Pb2AlNbO6 (P4/mmm)

Pb2AlNbO6 was built from Pb2FeNbO6 (P4/mmm) by replacing Fe by Al.

Structure relaxed by PBE in the program VASP. Relaxed separately: the machine-learned potential PET-OMat-S.

Computing times, on virtual CPUs of a shared server
Method | k-points | One run
PBE (VASP) | 8×8×4 | 2.9 min on 1 CPU
PET-OMat-S | n/a | under 1 s on 1 CPU
One run is the wall time to compute the 10-atom cell from scratch, at fixed geometry with those k-points, plus any analysis of its bands, orbitals and charges, which differs between methods.

Spin-orbit coupling is left out of the properties listed below, though the crystal holds Pb.

The crystal is tetragonal (P4/mmm). Its primitive cell in JSON:
{"lattice_angstrom": [[0.0, 2.8173, -2.8173], [0.0, 2.8173, 2.8173], [7.8911, 0.0, 0.0]], "species": ["O", "O", "O", "O", "O", "O", "Al", "Nb", "Pb", "Pb"], "fractional": [[0.5, 0.0, 0.0], [0.5, 0.0, 0.5], [0.0, 0.5, 0.0], [0.0, 0.5, 0.5], [0.0, 0.0, 0.2529], [0.0, 0.0, 0.7471], [0.0, 0.0, 0.5], [0.0, 0.0, 0.0], [0.5, 0.5, 0.2828], [0.5, 0.5, 0.7172]]}

Nb has 6 O at 1.99 to 2.00 Å; Al has 6 O at 1.95 to 1.99 Å.

Property | Method and value
Band gap (eV) | PBE gives 0.93
Formation energy (eV/atom) | PBE gives −2.150
Volume per atom (Å³) | PBE gives 12.53, PET-OMat-S gives 12.67
Bulk modulus (GPa) | PET-OMat-S gives 168
Harmonic-mean hole mass (m_e) | PBE gives 0.48

In PBE the gap is direct; the valence edge is mainly O p and Pb s; the conduction edge is mainly Nb d.

At 0 K, PET-OMat-S finds it unstable, with imaginary vibration at the zone centre (down to 79i cm⁻¹).